Relaxed structures: AgCu3

Films of AgCu3 with (111) faces were cut to different thicknesses. Each has the bulk's composition, and bare surfaces. The in-plane lattice was held at the bulk's, and all atoms relaxed.

The (111) surface of AgCu3 (Pm-3m), 4.3 Å film, relaxed in r2SCAN (VASP):
8
Lattice="5.2759 0 0 -2.638 4.5691 0 0 0 15.1446" pbc="T T F"
Ag 0 3.046 6.277
Cu 1.321 0.763 6.588
Cu 3.955 0.763 6.588
Cu 2.638 3.044 6.588
Cu 0 1.525 8.557
Cu -1.317 3.806 8.557
Cu 1.317 3.806 8.557
Ag 2.638 1.523 8.867

The (111) surface of AgCu3 (Pm-3m), 4.3 Å film, relaxed in PBEsol (Quantum ESPRESSO):
8
Lattice="5.2359 0 0 -2.618 4.5344 0 0 0 15.1446" pbc="T T F"
Ag 0 3.023 6.3
Cu 1.31 0.756 6.584
Cu 3.926 0.756 6.584
Cu 2.618 3.022 6.584
Cu 0 1.513 8.56
Cu -1.308 3.778 8.56
Cu 1.308 3.778 8.56
Ag 2.618 1.511 8.845

The (111) surface of AgCu3 (Pm-3m), 6.4 Å film, relaxed in r2SCAN (VASP):
12
Lattice="5.2759 0 0 -2.638 4.5691 0 0 0 17.2892" pbc="T T F"
Ag 0 3.046 6.411
Cu 1.274 0.735 6.567
Cu 4.002 0.735 6.567
Cu 2.638 3.098 6.567
Cu 0 1.523 8.645
Ag 2.638 1.523 8.645
Cu -1.319 3.808 8.645
Cu 1.319 3.808 8.645
Cu -1.274 2.311 10.722
Cu 1.274 2.311 10.722
Cu 0 4.517 10.722
Ag 0 0 10.879

The (111) surface of AgCu3 (Pm-3m), 6.4 Å film, relaxed in PBEsol (Quantum ESPRESSO):
12
Lattice="5.2359 0 0 -2.618 4.5344 0 0 0 17.2892" pbc="T T F"
Ag 0 3.023 6.425
Cu 1.27 0.733 6.567
Cu 3.966 0.733 6.567
Cu 2.618 3.067 6.567
Cu 0 1.511 8.645
Ag 2.618 1.511 8.645
Cu -1.309 3.779 8.645
Cu 1.309 3.779 8.645
Cu -1.27 2.289 10.722
Cu 1.27 2.289 10.722
Cu 0 4.49 10.722
Ag 0 0 10.864

The (111) surface of AgCu3 (Pm-3m), 8.6 Å film, relaxed in r2SCAN (VASP):
16
Lattice="5.2759 0 0 -2.638 4.5691 0 0 0 19.4338" pbc="T T F"
Ag 0 3.046 6.381
Cu 1.278 0.738 6.593
Cu 3.998 0.738 6.593
Cu 2.638 3.094 6.593
Cu 0 1.557 8.64
Cu -1.29 3.791 8.64
Cu 1.29 3.791 8.64
Ag 2.638 1.523 8.69
Ag 0 0 10.744
Cu -1.29 2.301 10.794
Cu 1.29 2.301 10.794
Cu 0 4.536 10.794
Cu 1.36 0.785 12.841
Cu 3.916 0.785 12.841
Cu 2.638 2.998 12.841
Ag 0 3.046 13.053

The (111) surface of AgCu3 (Pm-3m), 8.6 Å film, relaxed in PBEsol (Quantum ESPRESSO):
16
Lattice="5.2359 0 0 -2.618 4.5344 0 0 0 19.4338" pbc="T T F"
Ag 0 3.023 6.405
Cu 1.273 0.735 6.598
Cu 3.963 0.735 6.598
Cu 2.618 3.064 6.598
Cu 0 1.541 8.643
Cu -1.284 3.764 8.643
Cu 1.284 3.764 8.643
Ag 2.618 1.511 8.692
Ag 0 0 10.741
Cu -1.284 2.282 10.79
Cu 1.284 2.282 10.79
Cu 0 4.505 10.79
Cu 1.345 0.776 12.836
Cu 3.891 0.776 12.836
Cu 2.618 2.982 12.836
Ag 0 3.023 13.029
